Relaxed structures: Y3PTe2

The outermost plane of Te on both faces of a (10-10) film of Y3PTe2 was replaced by S or Se. The film has 18 atoms in its cell. They relaxed, at the in-plane lattice that an earlier step gave it.

A (10-10) film of Y3PTe2, about 11 Å thick (on the ordered crystal's own axes), relaxed in PBEsol:
18
Lattice="4.1272 0 0 0 10.5658 0 0 0 22.5315" pbc="T T F"
Te 0 8.675 6.338
Y 0 3.843 6.817
Y 2.064 10.342 7.559
P 2.064 5.251 7.732
Te 0 1.766 8.847
Y 0 6.763 8.886
Te 2.064 8.733 10.037
Y 2.064 3.807 10.14
Y 0 0 11.266
P 0 5.283 11.266
Y 2.064 6.759 12.392
Te 2.064 1.832 12.495
Y 0 3.803 13.646
Te 0 8.8 13.685
P 2.064 5.314 14.799
Y 2.064 0.223 14.972
Y 0 6.723 15.715
Te 0 1.89 16.193

A (10-10) film of Y3PTe2, about 11 Å thick (on the ordered crystal's own axes), relaxed in r2SCAN:
18
Lattice="4.1272 0 0 0 10.5658 0 0 0 22.5315" pbc="T T F"
Te 0 8.669 6.212
Y 0 3.715 6.67
Y 2.064 10.432 7.341
P 2.064 5.159 7.668
Te 0 1.745 8.841
Y 0 6.728 8.776
Te 2.064 8.767 9.929
Y 2.064 3.78 10.13
Y 0 0 11.266
P 0 5.283 11.266
Y 2.064 6.785 12.401
Te 2.064 1.799 12.603
Te 0 8.82 13.691
Y 0 3.838 13.755
P 2.064 5.407 14.864
Y 2.064 0.134 15.19
Y 0 6.851 15.861
Te 0 1.897 16.319

A (10-10) film of Y3PTe2, about 11 Å thick (on the ordered crystal's own axes), with S for the outermost Te, relaxed in PBEsol:
18
Lattice="4.1272 0 0 0 10.5658 0 0 0 22.8551" pbc="T T F"
Y 0 3.843 6.98
S 0 8.796 6.968
Y 2.064 10.165 7.728
P 2.064 5.29 7.854
Te 0 1.724 8.967
Y 0 6.809 9.016
Y 2.064 3.834 10.259
Te 2.064 8.703 10.279
Y 0 0 11.428
P 0 5.283 11.428
Te 2.064 1.863 12.576
Y 2.064 6.732 12.596
Y 0 3.757 13.84
Te 0 8.842 13.888
P 2.064 5.275 15.001
Y 2.064 0.401 15.127
S 0 1.769 15.887
Y 0 6.723 15.875

A (10-10) film of Y3PTe2, about 11 Å thick (on the ordered crystal's own axes), with S for the outermost Te, relaxed in r2SCAN:
18
Lattice="4.1272 0 0 0 10.5658 0 0 0 22.8551" pbc="T T F"
Y 0 3.709 6.831
S 0 8.789 6.85
Y 2.064 10.242 7.524
P 2.064 5.191 7.787
Y 0 6.773 8.896
Te 0 1.708 8.965
Te 2.064 8.733 10.171
Y 2.064 3.802 10.254
Y 0 0 11.428
P 0 5.283 11.428
Y 2.064 6.764 12.601
Te 2.064 1.833 12.684
Te 0 8.858 13.89
Y 0 3.793 13.959
P 2.064 5.375 15.068
Y 2.064 0.324 15.331
S 0 1.777 16.005
Y 0 6.856 16.024

A (10-10) film of Y3PTe2, about 11 Å thick (on the ordered crystal's own axes), with Se for the outermost Te, relaxed in PBEsol:
18
Lattice="4.1272 0 0 0 10.5658 0 0 0 22.8551" pbc="T T F"
Se 0 8.757 6.784
Y 0 3.837 6.979
Y 2.064 10.242 7.719
P 2.064 5.27 7.87
Te 0 1.742 8.988
Y 0 6.786 9.029
Te 2.064 8.717 10.242
Y 2.064 3.821 10.278
Y 0 0 11.428
P 0 5.283 11.428
Te 2.064 1.849 12.613
Y 2.064 6.745 12.577
Y 0 3.78 13.826
Te 0 8.824 13.867
P 2.064 5.296 14.985
Y 2.064 0.324 15.136
Y 0 6.729 15.876
Se 0 1.809 16.071

A (10-10) film of Y3PTe2, about 11 Å thick (on the ordered crystal's own axes), with Se for the outermost Te, relaxed in r2SCAN:
18
Lattice="4.1272 0 0 0 10.5658 0 0 0 22.8551" pbc="T T F"
Se 0 8.748 6.671
Y 0 3.708 6.831
Y 2.064 10.322 7.51
P 2.064 5.176 7.804
Y 0 6.752 8.914
Te 0 1.723 8.982
Te 2.064 8.748 10.136
Y 2.064 3.793 10.27
Y 0 0 11.428
P 0 5.283 11.428
Y 2.064 6.773 12.585
Te 2.064 1.818 12.719
Y 0 3.814 13.941
Te 0 8.842 13.873
P 2.064 5.39 15.051
Y 2.064 0.244 15.345
Y 0 6.857 16.024
Se 0 1.818 16.184
